Relaxed structures: TiCo2Sn

A uniaxial stress strained TiCo2Sn along [110]. Positive strain is tensile. The atoms and the rest of the lattice relaxed, so that the only stress is the imposed one.

TiCo2Sn (Fm-3m), -1% uniaxial strain along [110], spin-polarized, relaxed in PBEsol (VASP):
{"group": "Immm", "cell": {"a": 4.203, "b": 4.248, "c": 6.036}, "sites": [["Co", "4j", 0, 0.5, 0.2491], ["Sn", "2a", 0, 0, 0], ["Ti", "2c", 0, 0, 0.5]]}

TiCo2Sn (Fm-3m), +1% uniaxial strain along [110], spin-polarized, relaxed in PBEsol (VASP):
{"group": "Immm", "cell": {"a": 4.241, "b": 4.288, "c": 5.975}, "sites": [["Co", "4j", 0, 0.5, 0.2491], ["Sn", "2a", 0, 0, 0], ["Ti", "2c", 0, 0, 0.5]]}

TiCo2Sn (Fm-3m), +2% uniaxial strain along [110], spin-polarized, relaxed in PBEsol (VASP):
{"group": "Immm", "cell": {"a": 4.237, "b": 4.33, "c": 5.948}, "sites": [["Co", "4j", 0, 0.5, 0.2483], ["Sn", "2a", 0, 0, 0], ["Ti", "2c", 0, 0, 0.5]]}

TiCo2Sn (Fm-3m), +2% uniaxial strain along [110], other dimensions held, spin-polarized, relaxed in PBEsol (VASP):
{"group": "Immm", "cell": {"a": 4.245, "b": 4.33, "c": 6.004}, "sites": [["Co", "4j", 0, 0.5, 0.2484], ["Sn", "2a", 0, 0, 0], ["Ti", "2c", 0, 0, 0.5]]}
